Relaxed structures: MgZnPb2As4

A uniaxial stress strained MgZnPb2As4 along [100]. Positive strain is tensile. The atoms and the rest of the lattice relaxed, so that the only stress is the imposed one.

MgZnPb2As4 (I-4), relaxed in vdW-DF3-opt1 (Quantum ESPRESSO):
{"group": "I-4", "cell": {"a": 6.031, "c": 12.272}, "sites": [["As", "8g", 0.2216, 0.2605, 0.8709], ["Mg", "2a", 0, 0, 0], ["Pb", "2b", 0, 0, 0.5], ["Pb", "2c", 0, 0.5, 0.25], ["Zn", "2d", 0, 0.5, 0.75]]}

MgZnPb2As4 (I-4), relaxed in r2SCAN+rVV10 (our DFT code):
{"group": "I-4", "cell": {"a": 6.011, "c": 12.196}, "sites": [["As", "8g", 0.2238, 0.2604, 0.8709], ["Mg", "2a", 0, 0, 0], ["Pb", "2b", 0, 0, 0.5], ["Pb", "2c", 0, 0.5, 0.25], ["Zn", "2d", 0, 0.5, 0.75]]}

MgZnPb2As4 (I-4), -1.2% uniaxial strain along [100], relaxed in r2SCAN (our DFT code):
{"group": "C2", "cell": {"a": 8.511, "b": 12.292, "c": 5.967, "beta": 134.49}, "sites": [["As", "4c", 0.2253, 0.8709, 0.4853], ["As", "4c", 0.2395, 0.6291, 0.9619], ["Mg", "2a", 0, 0.9997, 0], ["Pb", "2a", 0, 0.5002, 0], ["Pb", "2b", 0, 0.2494, 0.5], ["Zn", "2b", 0, 0.7506, 0.5]]}

MgZnPb2As4 (I-4), -1.2% uniaxial strain along [100], relaxed in PBEsol (our DFT code):
{"group": "C2", "cell": {"a": 8.472, "b": 12.275, "c": 5.939, "beta": 134.49}, "sites": [["As", "4c", 0.2243, 0.8705, 0.4853], ["As", "4c", 0.2384, 0.6295, 0.9594], ["Mg", "2a", 0, 0.9997, 0], ["Pb", "2a", 0, 0.5002, 0], ["Pb", "2b", 0, 0.2493, 0.5], ["Zn", "2b", 0, 0.7508, 0.5]]}

MgZnPb2As4 (I-4), +1.2% uniaxial strain along [100], relaxed in r2SCAN (our DFT code):
{"group": "C2", "cell": {"a": 8.57, "b": 12.2, "c": 6.01, "beta": 134.5}, "sites": [["As", "4c", 0.2259, 0.129, 0.4861], ["As", "4c", 0.2394, 0.3709, 0.9626], ["Mg", "2a", 0, 0.0003, 0], ["Pb", "2a", 0, 0.4998, 0], ["Pb", "2b", 0, 0.7505, 0.5], ["Zn", "2b", 0, 0.2495, 0.5]]}

MgZnPb2As4 (I-4), +1.2% uniaxial strain along [100], relaxed in PBEsol (our DFT code):
{"group": "C2", "cell": {"a": 8.53, "b": 12.178, "c": 5.981, "beta": 134.5}, "sites": [["As", "4c", 0.2249, 0.1295, 0.4861], ["As", "4c", 0.2383, 0.3705, 0.9602], ["Mg", "2a", 0, 0.0003, 0], ["Pb", "2a", 0, 0.4998, 0], ["Pb", "2b", 0, 0.7506, 0.5], ["Zn", "2b", 0, 0.2493, 0.5]]}

MgZnPb2As4 (I-4), +2.4% uniaxial strain along [100], relaxed in r2SCAN (our DFT code):
{"group": "C2", "cell": {"a": 8.6, "b": 12.156, "c": 5.982, "beta": 134.02}, "sites": [["As", "4c", 0.2276, 0.129, 0.4876], ["As", "4c", 0.2392, 0.3709, 0.9613], ["Mg", "2a", 0, 0.0006, 0], ["Pb", "2a", 0, 0.4996, 0], ["Pb", "2b", 0, 0.7511, 0.5], ["Zn", "2b", 0, 0.2489, 0.5]]}

MgZnPb2As4 (I-4), +2.4% uniaxial strain along [100], relaxed in PBEsol (our DFT code):
{"group": "C2", "cell": {"a": 8.558, "b": 12.133, "c": 5.95, "beta": 134.0}, "sites": [["As", "4c", 0.2267, 0.1295, 0.4877], ["As", "4c", 0.238, 0.3705, 0.9586], ["Mg", "2a", 0, 0.0007, 0], ["Pb", "2a", 0, 0.4995, 0], ["Pb", "2b", 0, 0.7513, 0.5], ["Zn", "2b", 0, 0.2486, 0.5]]}

MgZnPb2As4 (I-4), +2.4% uniaxial strain along [100], relaxed in vdW-DF3-opt1 (Quantum ESPRESSO):
{"group": "C2", "cell": {"a": 8.585, "b": 12.177, "c": 5.968, "beta": 134.0}, "sites": [["As", "4c", 0.2255, 0.1291, 0.4854], ["As", "4c", 0.2388, 0.3709, 0.9579], ["Mg", "2a", 0, 0.0007, 0], ["Pb", "2a", 0, 0.4995, 0], ["Pb", "2b", 0, 0.7514, 0.5], ["Zn", "2b", 0, 0.2486, 0.5]]}

MgZnPb2As4 (I-4), +2.4% uniaxial strain along [100], relaxed in r2SCAN+rVV10 (our DFT code):
{"group": "C2", "cell": {"a": 8.557, "b": 12.106, "c": 5.95, "beta": 134.0}, "sites": [["As", "4c", 0.2273, 0.1291, 0.4873], ["As", "4c", 0.239, 0.3708, 0.9606], ["Mg", "2a", 0, 0.0006, 0], ["Pb", "2a", 0, 0.4996, 0], ["Pb", "2b", 0, 0.7512, 0.5], ["Zn", "2b", 0, 0.2488, 0.5]]}

MgZnPb2As4 (I-4), +2.4% uniaxial strain along [100], relaxed in HSE06 (our DFT code):
{"group": "C2", "cell": {"a": 8.61, "b": 12.16, "c": 5.986, "beta": 134.01}, "sites": [["As", "4c", 0.2315, 0.1286, 0.4903], ["As", "4c", 0.2405, 0.3714, 0.9667], ["Mg", "2a", 0, 0.0006, 0], ["Pb", "2a", 0, 0.4996, 0], ["Pb", "2b", 0, 0.751, 0.5], ["Zn", "2b", 0, 0.2489, 0.5]]}

MgZnPb2As4 (I-4), +2.4% uniaxial strain along [100], other dimensions held, relaxed in r2SCAN (our DFT code):
{"group": "C2", "cell": {"a": 8.645, "b": 12.248, "c": 6.04, "beta": 134.32}, "sites": [["As", "4c", 0.2272, 0.1291, 0.4874], ["As", "4c", 0.2392, 0.3709, 0.9627], ["Mg", "2a", 0, 0.0004, 0], ["Pb", "2a", 0, 0.4997, 0], ["Pb", "2b", 0, 0.7507, 0.5], ["Zn", "2b", 0, 0.2493, 0.5]]}

MgZnPb2As4 (I-4), +2.4% uniaxial strain along [100], other dimensions held, relaxed in PBEsol (our DFT code):
{"group": "C2", "cell": {"a": 8.604, "b": 12.23, "c": 6.011, "beta": 134.32}, "sites": [["As", "4c", 0.2263, 0.1295, 0.4876], ["As", "4c", 0.238, 0.3705, 0.9601], ["Mg", "2a", 0, 0.0004, 0], ["Pb", "2a", 0, 0.4997, 0], ["Pb", "2b", 0, 0.7508, 0.5], ["Zn", "2b", 0, 0.2491, 0.5]]}
